Relaxed structures: BaTiO3

One point defect at a time was put into BaTiO3: Ti vacancy; Ba vacancy; Ti-on-Ba antisite. The perfect cell has 35 atoms. Its lattice was held, and the atoms relaxed.

A neutral Ti vacancy in BaTiO3 (R3m), 35-atom cell, spin-polarized, relaxed in PBEsol (VASP):
{"group": "R3", "cell": {"a": 14.969, "c": 6.956}, "sites": [["Ba", "3a", 0, 0, 0.0063], ["Ba", "9b", 0.0454, 0.2284, 0.6661], ["Ba", "9b", 0.1503, 0.7121, 0.013], ["O", "9b", 0.0238, 0.622, 0.3507], ["O", "9b", 0.0271, 0.1312, 0.3166], ["O", "9b", 0.0685, 0.3573, 0.9955], ["O", "9b", 0.0736, 0.8542, 0.0049], ["O", "9b", 0.1311, 0.1042, 0.6962], ["O", "9b", 0.1666, 0.8332, 0.3397], ["O", "9b", 0.1875, 0.4472, 0.6744], ["Ti", "9b", 0.0453, 0.2387, 0.1697], ["Ti", "9b", 0.1399, 0.7121, 0.5092]]}

A neutral Ba vacancy in BaTiO3 (R3m), 35-atom cell, spin-polarized, relaxed in PBEsol (VASP):
{"group": "R3", "cell": {"a": 14.969, "c": 6.956}, "sites": [["Ba", "9b", 0.0465, 0.2367, 0.6701], ["Ba", "9b", 0.1425, 0.7131, 0.9988], ["O", "9b", 0.0237, 0.1195, 0.349], ["O", "9b", 0.0271, 0.6214, 0.3498], ["O", "9b", 0.0714, 0.3543, 0.0159], ["O", "9b", 0.0734, 0.8562, 0.012], ["O", "9b", 0.1219, 0.0974, 0.6716], ["O", "9b", 0.1663, 0.8315, 0.3486], ["O", "9b", 0.1873, 0.4494, 0.6791], ["Ti", "3a", 0, 0, 0.4832], ["Ti", "9b", 0.0465, 0.2328, 0.1546], ["Ti", "9b", 0.1473, 0.713, 0.4905]]}

A neutral Ti-on-Ba antisite in BaTiO3 (R3m), 35-atom cell, spin-polarized, relaxed in PBEsol (VASP):
{"group": "R3", "cell": {"a": 14.969, "c": 6.956}, "sites": [["Ba", "9b", 0.0463, 0.2404, 0.6717], ["Ba", "9b", 0.1441, 0.7145, 0.0097], ["O", "9b", 0.0237, 0.6178, 0.3463], ["O", "9b", 0.0245, 0.1207, 0.3474], ["O", "9b", 0.0713, 0.8575, 0.0112], ["O", "9b", 0.0716, 0.3554, 0.0091], ["O", "9b", 0.112, 0.0907, 0.6946], ["O", "9b", 0.1667, 0.8305, 0.3444], ["O", "9b", 0.1913, 0.4542, 0.6764], ["Ti", "3a", 0, 0, 0.4653], ["Ti", "3a", 0, 0, 0.8466], ["Ti", "9b", 0.0498, 0.2382, 0.163], ["Ti", "9b", 0.1414, 0.7185, 0.5229]]}
